Relaxed structures: CdZnSSe

In CdZnSSe, one Zn atom in 9 was replaced by Al, Cu or Ga. All runs used one cell of 36 atoms, in which the atoms and the lattice relaxed.

Al substituting for Zn in CdZnSSe (P3m1), 1 in 9, relaxed in PBE:
{"group": "R3m", "cell": {"a": 12.338, "c": 20.503}, "sites": [["Al", "3a", 0, 0, 0.6158], ["Cd", "9b", 0.1092, 0.5546, 0.1064], ["Cd", "9b", 0.1104, 0.2207, 0.1046], ["Cd", "9b", 0.1105, 0.2211, 0.7728], ["S", "9b", 0.1068, 0.2136, 0.6464], ["S", "9b", 0.1103, 0.2206, 0.315], ["S", "9b", 0.111, 0.5555, 0.6467], ["Se", "3a", 0, 0, 0.1604], ["Se", "3a", 0, 0, 0.4968], ["Se", "3a", 0, 0, 0.8274], ["Se", "18c", 0.0003, 0.3326, 0.1597], ["Zn", "3a", 0, 0, 0.2819], ["Zn", "3a", 0, 0, 0.9486], ["Zn", "18c", 0.005, 0.3376, 0.9476]]}

Cu substituting for Zn in CdZnSSe (P3m1), 1 in 9, spin-polarized, relaxed in PBE:
{"group": "R3m", "cell": {"a": 12.18, "c": 20.56}, "sites": [["Cd", "9b", 0.1086, 0.2173, 0.4374], ["Cd", "9b", 0.1099, 0.5549, 0.7716], ["Cd", "9b", 0.111, 0.222, 0.7698], ["Cu", "3a", 0, 0, 0.6179], ["S", "9b", 0.1099, 0.2197, 0.6472], ["S", "9b", 0.1107, 0.5553, 0.9803], ["S", "9b", 0.111, 0.5555, 0.6476], ["Se", "3a", 0, 0, 0.1603], ["Se", "3a", 0, 0, 0.4986], ["Se", "3a", 0, 0, 0.8274], ["Se", "18c", 0.0014, 0.3334, 0.494], ["Zn", "3a", 0, 0, 0.2809], ["Zn", "3a", 0, 0, 0.9482], ["Zn", "18c", 0.0013, 0.3368, 0.2818]]}

Ga substituting for Zn in CdZnSSe (P3m1), 1 in 9, spin-polarized, relaxed in PBE:
{"group": "R3m", "cell": {"a": 12.346, "c": 20.478}, "sites": [["Cd", "9b", 0.1089, 0.5544, 0.7735], ["Cd", "9b", 0.1095, 0.5548, 0.4383], ["Cd", "9b", 0.1107, 0.2214, 0.4387], ["Ga", "3a", 0, 0, 0.9504], ["S", "9b", 0.1009, 0.5504, 0.6483], ["S", "9b", 0.1107, 0.2213, 0.3138], ["S", "9b", 0.111, 0.222, 0.647], ["Se", "3a", 0, 0, 0.1586], ["Se", "3a", 0, 0, 0.4935], ["Se", "3a", 0, 0, 0.826], ["Se", "18c", 0.0013, 0.3338, 0.4935], ["Zn", "3a", 0, 0, 0.2799], ["Zn", "3a", 0, 0, 0.6148], ["Zn", "18c", 0.0002, 0.3365, 0.9479]]}
